Relaxed structures: Ga3As2Sb

Films of Ga3As2Sb with (100) faces were cut to different thicknesses. Each has the bulk's composition, and bare surfaces. Indices refer to the conventional cell of the ordered crystal (I-4m2). On the cubic axes of the simpler crystal in which As and Sb aren't told apart, (100) is of the type {110}. The in-plane lattice was held at the bulk's, and all atoms relaxed.

The (100) surface of Ga3As2Sb (I-4m2), 6.2 Å film, relaxed in PBEsol (VASP):
18
Lattice="4.1154 0 0 0 17.4124 0 0 0 17.1152" pbc="T T F"
Sb 0 4.408 6.127
As 0 10.066 6.309
As 0 16.116 6.313
Ga 2.058 3.044 6.924
Ga 2.058 8.864 6.933
Ga 2.058 14.901 6.9
As 2.058 1.229 8.558
Ga 0 5.573 8.558
As 2.058 7.028 8.558
Ga 0 11.123 8.558
Sb 2.058 12.829 8.558
Ga 0 17.191 8.558
Ga 2.058 3.044 10.191
Ga 2.058 8.864 10.182
Ga 2.058 14.901 10.216
As 0 10.066 10.806
As 0 16.116 10.803
Sb 0 4.408 10.988

The (100) surface of Ga3As2Sb (I-4m2), 8.2 Å film, relaxed in PBEsol (VASP):
24
Lattice="4.1154 0 0 0 17.4124 0 0 0 19.1728" pbc="T T F"
Sb 0 4.324 6.188
As 0 9.984 6.206
As 0 16.263 6.314
Ga 2.058 15.048 6.894
Ga 2.058 8.878 6.985
Ga 2.058 3.062 7.144
Ga 0 11.32 8.276
Sb 2.058 12.933 8.437
Ga 0 5.687 8.483
As 2.058 7.092 8.632
Ga 0 17.306 8.552
As 2.058 1.283 8.786
As 0 9.989 10.387
As 0 15.798 10.54
Ga 2.058 8.6 10.621
Sb 0 4.227 10.736
Ga 2.058 14.393 10.69
Ga 2.058 2.614 10.897
Ga 0 11.768 12.029
Ga 0 0.172 12.187
Ga 0 6.342 12.279
As 2.058 7.557 12.858
As 2.058 1.278 12.967
Sb 2.058 13.03 12.985
